Relaxed structures: LaZn2

In LaZn2, every Zn atom was replaced by Ag or In. Each began in the structure of LaZn2, and the atoms and the lattice relaxed within its symmetry.

LaAg2 (Imma), relaxed in r2SCAN (VASP):
{"group": "Imma", "cell": {"a": 4.841, "b": 7.332, "c": 8.229}, "sites": [["Ag", "8h", 0, 0.0412, 0.1659], ["La", "4e", 0, 0.25, 0.5337]]}

LaAg2 (Imma), held on the lattice of LaZn2, relaxed in r2SCAN (VASP):
{"group": "Imma", "cell": {"a": 4.674, "b": 7.623, "c": 7.431}, "sites": [["Ag", "8h", 0, 0.0624, 0.1653], ["La", "4e", 0, 0.25, 0.5541]]}

LaAg2 (Imma), held on the lattice of LaZn2, relaxed in PBEsol (VASP):
{"group": "Imma", "cell": {"a": 4.615, "b": 7.53, "c": 7.301}, "sites": [["Ag", "8h", 0, 0.0649, 0.165], ["La", "4e", 0, 0.25, 0.5577]]}
